Orthorhombic Hf3Zr from first principles

Hf3Zr was derived from Hf (P63/mmc) by replacing 25% of the Hf by Zr in an ordered pattern.

Method
VASP relaxed the cell in PBE, with PBE PAW potentials (Zr_sv, Hf_pv), a 450 eV cutoff, Gaussian smearing of 0.1 eV. A copy was also relaxed with the machine-learned potential PET-OMAD-S.

Computing times, on virtual CPUs of a shared server
Method | k-points | One run
PBE (VASP) | 11×11×11 | 2.9 min on 1 CPU
PET-OMAD-S | n/a | under 1 s on 1 CPU
One run is the wall time to compute the 4-atom cell from scratch, at fixed geometry with those k-points, plus any analysis of its bands, orbitals and charges, which differs between methods.

The plasma energy is the unscreened one, from the bands' slopes on the Fermi surface, which was sampled on a fine grid of its own, and not on the k-mesh. It is not the plasmon's energy, which is shifted by transitions between bands. Among metals that have been measured, Drude fits to optical data mostly come within 10% of such values for simple and noble metals. They are up to about 40% lower for transition metals and their compounds, and lower still for strongly correlated ones. The mean over directions is a root mean square. Spin-orbit coupling can matter with Hf: in tests on metals with 5d elements, it lowered the plasma energy by 5% typically and 17% at most. The product ρλ of resistivity and mean free path follows from the Fermi surface alone, which was sampled on a fine grid of its own, and not on the k-mesh. It assumes one mean free path λ for all electrons, and gives neither ρ nor λ by itself. The smaller it is, the less resistivity a thin film's or wire's surfaces add. As a guide to real films it is rough: among metals that have been measured, fits to resistivity against thickness match it for some, and are larger for most, at times tenfold. The mean over directions is a harmonic one. Spin-orbit coupling can matter with Hf: in tests on W and Pt, it raised ρλ by 10 to 25%.

Structure
The crystal is orthorhombic (Imm2). Its primitive cell in extended XYZ format, in Å:
4
Lattice="-3.208 0 0 0 5.5618 0 1.604 -2.7809 -5.085" pbc="T T T"
Zr -1.604 -0.93 -3.814
Hf 0 1.859 -3.814
Hf 0 3.707 -1.26
Hf -1.604 0.926 -1.282

Stability
At 0 K, PET-OMAD-S finds no imaginary vibration in a supercell of 64 atoms.

Properties
Property | Method and value
Formation energy (eV/atom) | PBE gives 0.001, PET-OMAD-S gives −0.001
Volume per atom (Å³) | PBE gives 22.68, PET-OMAD-S gives 21.89
Drude plasma energy (mean over directions), in eV | PBE gives 3.91
Resistivity times mean free path, ρλ (mean over directions), in 10⁻¹⁶ Ω m² | PBE gives 14.7

It has no band gap in PBE, and the states at the Fermi level are mainly Hf d and Zr d.